Relaxed structures: Cd5BeS3Se3

In Cd5BeS3Se3, one S atom in 12 (site 1 of 3) was replaced by P or Cl. All runs used one cell of 48 atoms, in which the atoms and the lattice relaxed.

Cd5BeS3Se3 (P3m1), relaxed in r2SCAN:
{"group": "P3m1", "cell": {"a": 4.126, "c": 20.457}, "sites": [["Be", "1a", 0, 0, 0.0129], ["Cd", "1a", 0, 0, 0.4909], ["Cd", "1b", "1/3", "2/3", 0.3236], ["Cd", "1b", "1/3", "2/3", 0.8529], ["Cd", "1c", "2/3", "1/3", 0.1562], ["Cd", "1c", "2/3", "1/3", 0.6719], ["S", "1a", 0, 0, 0.1136], ["S", "1b", "1/3", "2/3", 0.447], ["S", "1c", "2/3", "1/3", 0.2797], ["Se", "1a", 0, 0, 0.6194], ["Se", "1b", "1/3", "2/3", 0.9818], ["Se", "1c", "2/3", "1/3", 0.8001]]}

P substituting for S (site 1 of 3) in Cd5BeS3Se3 (P3m1), 1 in 12, spin-polarized, relaxed in r2SCAN:
{"group": "P3m1", "cell": {"a": 8.231, "c": 20.553}, "sites": [["Be", "1b", "1/3", "2/3", 0.0128], ["Be", "3d", 0.3335, 0.1668, 0.013], ["Cd", "1a", 0, 0, 0.3258], ["Cd", "1a", 0, 0, 0.8534], ["Cd", "1b", "1/3", "2/3", 0.489], ["Cd", "1c", "2/3", "1/3", 0.1572], ["Cd", "1c", "2/3", "1/3", 0.6757], ["Cd", "3d", 0.0015, 0.5008, 0.3235], ["Cd", "3d", 0.0025, 0.5013, 0.8538], ["Cd", "3d", 0.1666, 0.3332, 0.6715], ["Cd", "3d", 0.1669, 0.3338, 0.1563], ["Cd", "3d", 0.3272, 0.1636, 0.4907], ["P", "1a", 0, 0, 0.4467], ["S", "1b", "1/3", "2/3", 0.1126], ["S", "1c", "2/3", "1/3", 0.2799], ["S", "3d", 0.1668, 0.3336, 0.2785], ["S", "3d", 0.3337, 0.1668, 0.113], ["S", "3d", 0.5009, 0.0019, 0.4472], ["Se", "1a", 0, 0, 0.9815], ["Se", "1b", "1/3", "2/3", 0.6183], ["Se", "1c", "2/3", "1/3", 0.8022], ["Se", "3d", 0.0003, 0.5002, 0.9816], ["Se", "3d", 0.1666, 0.3332, 0.7994], ["Se", "3d", 0.3372, 0.1686, 0.6199]]}

P substituting for S (site 1 of 3) in Cd5BeS3Se3 (P3m1), 1 in 12, spin-polarized, relaxed in PBEsol:
{"group": "P3m1", "cell": {"a": 8.16, "c": 20.364}, "sites": [["Be", "1b", "1/3", "2/3", 0.0123], ["Be", "3d", 0.3335, 0.1667, 0.0124], ["Cd", "1a", 0, 0, 0.326], ["Cd", "1a", 0, 0, 0.8537], ["Cd", "1b", "1/3", "2/3", 0.4884], ["Cd", "1c", "2/3", "1/3", 0.1573], ["Cd", "1c", "2/3", "1/3", 0.6761], ["Cd", "3d", 0.0016, 0.5008, 0.3234], ["Cd", "3d", 0.003, 0.5015, 0.8541], ["Cd", "3d", 0.1665, 0.333, 0.6713], ["Cd", "3d", 0.1669, 0.3339, 0.1564], ["Cd", "3d", 0.3272, 0.1636, 0.4901], ["P", "1a", 0, 0, 0.447], ["S", "1b", "1/3", "2/3", 0.1128], ["S", "1c", "2/3", "1/3", 0.2801], ["S", "3d", 0.1667, 0.3334, 0.2788], ["S", "3d", 0.3336, 0.1668, 0.1132], ["S", "3d", 0.501, 0.0021, 0.4471], ["Se", "1a", 0, 0, 0.9819], ["Se", "1b", "1/3", "2/3", 0.618], ["Se", "1c", "2/3", "1/3", 0.8026], ["Se", "3d", 0.0004, 0.5002, 0.9821], ["Se", "3d", 0.1666, 0.3331, 0.7993], ["Se", "3d", 0.3378, 0.1689, 0.6196]]}

Cl substituting for S (site 1 of 3) in Cd5BeS3Se3 (P3m1), 1 in 12, relaxed in r2SCAN:
{"group": "P3m1", "cell": {"a": 8.273, "c": 20.595}, "sites": [["Be", "1b", "1/3", "2/3", 0.0124], ["Be", "3d", 0.3331, 0.1666, 0.0128], ["Cd", "1a", 0, 0, 0.3111], ["Cd", "1a", 0, 0, 0.8538], ["Cd", "1b", "1/3", "2/3", 0.4932], ["Cd", "1c", "2/3", "1/3", 0.1545], ["Cd", "1c", "2/3", "1/3", 0.6735], ["Cd", "3d", 0.1672, 0.3343, 0.1547], ["Cd", "3d", 0.1678, 0.3355, 0.6743], ["Cd", "3d", 0.3558, 0.1779, 0.4948], ["Cd", "3d", 0.5003, 0.0006, 0.8538], ["Cd", "3d", 0.5015, 0.003, 0.3222], ["Cl", "1a", 0, 0, 0.4442], ["S", "1b", "1/3", "2/3", 0.1125], ["S", "1c", "2/3", "1/3", 0.2779], ["S", "3d", 0.003, 0.5015, 0.4459], ["S", "3d", 0.1686, 0.3372, 0.2784], ["S", "3d", 0.333, 0.1665, 0.113], ["Se", "1a", 0, 0, 0.9819], ["Se", "1b", "1/3", "2/3", 0.6207], ["Se", "1c", "2/3", "1/3", 0.8009], ["Se", "3d", 0.1667, 0.3334, 0.8015], ["Se", "3d", 0.3313, 0.1657, 0.6212], ["Se", "3d", 0.5001, 0.0002, 0.9819]]}

Cl substituting for S (site 1 of 3) in Cd5BeS3Se3 (P3m1), 1 in 12, relaxed in PBEsol:
{"group": "P3m1", "cell": {"a": 8.203, "c": 20.4}, "sites": [["Be", "1b", "1/3", "2/3", 0.0117], ["Be", "3d", 0.3331, 0.1666, 0.0121], ["Cd", "1a", 0, 0, 0.3112], ["Cd", "1a", 0, 0, 0.854], ["Cd", "1b", "1/3", "2/3", 0.493], ["Cd", "1c", "2/3", "1/3", 0.1545], ["Cd", "1c", "2/3", "1/3", 0.6731], ["Cd", "3d", 0.1671, 0.3343, 0.1548], ["Cd", "3d", 0.1678, 0.3357, 0.6744], ["Cd", "3d", 0.3556, 0.1778, 0.4945], ["Cd", "3d", 0.5005, 0.0009, 0.854], ["Cd", "3d", 0.5016, 0.0032, 0.3221], ["Cl", "1a", 0, 0, 0.4443], ["S", "1b", "1/3", "2/3", 0.1126], ["S", "1c", "2/3", "1/3", 0.278], ["S", "3d", 0.0033, 0.5016, 0.4458], ["S", "3d", 0.1687, 0.3374, 0.2786], ["S", "3d", 0.333, 0.1665, 0.1131], ["Se", "1a", 0, 0, 0.9824], ["Se", "1b", "1/3", "2/3", 0.6206], ["Se", "1c", "2/3", "1/3", 0.8008], ["Se", "3d", 0.1668, 0.3335, 0.8017], ["Se", "3d", 0.331, 0.1655, 0.6212], ["Se", "3d", 0.5001, 0.0002, 0.9824]]}
